Relaxed structures: LiH2N

One point defect at a time was put into LiH2N: H vacancy (site 1 of 2); Li vacancy (14-fold site); Li vacancy (4-fold site). The perfect cell has 32 atoms. Its lattice was held, and the atoms relaxed.

A neutral H vacancy (site 1 of 2) in LiH2N (I-4), 32-atom cell, spin-polarized, relaxed in PBEsol (Quantum ESPRESSO):
31
Lattice="-5.1197 3.468 0 -5.1197 -3.468 0 0 0 6.9359" pbc="T T T"
Li -5.203 3.392 0.012
N -6.295 1.663 0.065
H -7.182 -1.832 0.542
H -3.708 0.381 0.866
H -8.273 -0.299 1.092
Li -5.058 -1.663 1.633
N -9.088 0.074 1.617
Li -2.545 -1.715 1.745
N -3.876 -0.01 1.811
Li -5.173 1.715 1.751
H -3.099 0.409 2.358
H -8.929 -0.286 2.576
H -7.09 -1.16 2.982
H -6.35 -2.596 3.125
N -6.305 1.64 3.439
N -6.303 -1.622 3.476
Li -5.084 -0.001 3.453
H -6.384 2.605 3.81
H -7.091 1.148 3.905
H -9.091 0.288 4.303
H -3.107 -0.467 4.634
N -3.883 0.018 5.122
Li -7.7 -1.706 5.158
Li -5.222 -1.678 5.215
Li -5.078 1.656 5.238
N -9.142 -0.057 5.279
H -8.333 0.41 5.734
H -3.761 -0.289 6.105
H -7.122 1.989 6.467
N -6.371 -1.795 6.821
H -6.293 0.632 6.848

A neutral Li vacancy (14-fold site) in LiH2N (I-4), 32-atom cell, spin-polarized, relaxed in PBEsol (Quantum ESPRESSO):
31
Lattice="-5.1197 3.468 0 -5.1197 -3.468 0 0 0 6.9359" pbc="T T T"
H -2.098 -1.221 0.004
H -6.251 -0.8 0.28
H -1.97 1.307 0.466
H -3.746 0.439 0.878
H -8.17 0.054 1.217
N -9.105 -0.08 1.647
Li -5.014 -1.734 1.734
Li -5.287 1.734 1.734
N -3.985 0.08 1.821
H -3.05 -0.054 2.251
H -8.866 -0.439 2.59
H -7.09 -1.307 3.002
H -6.251 -2.668 3.188
N -6.266 -1.682 3.508
Li -5.108 0.014 3.526
H -7.218 1.221 3.464
N -6.28 1.656 3.534
H -1.386 -0.837 3.8
H -9.142 0.234 4.21
H -3.086 -0.475 4.908
Li -7.669 -1.734 5.202
Li -5.17 -1.734 5.202
N -9.057 -0.042 5.206
N -3.937 0.042 5.198
Li -5.041 1.734 5.202
H -8.206 0.475 5.496
H -4.022 -0.234 6.194
H -6.506 0.837 6.604
N -6.266 -1.786 6.896
N -6.28 1.812 6.87
Li -5.108 3.454 6.878
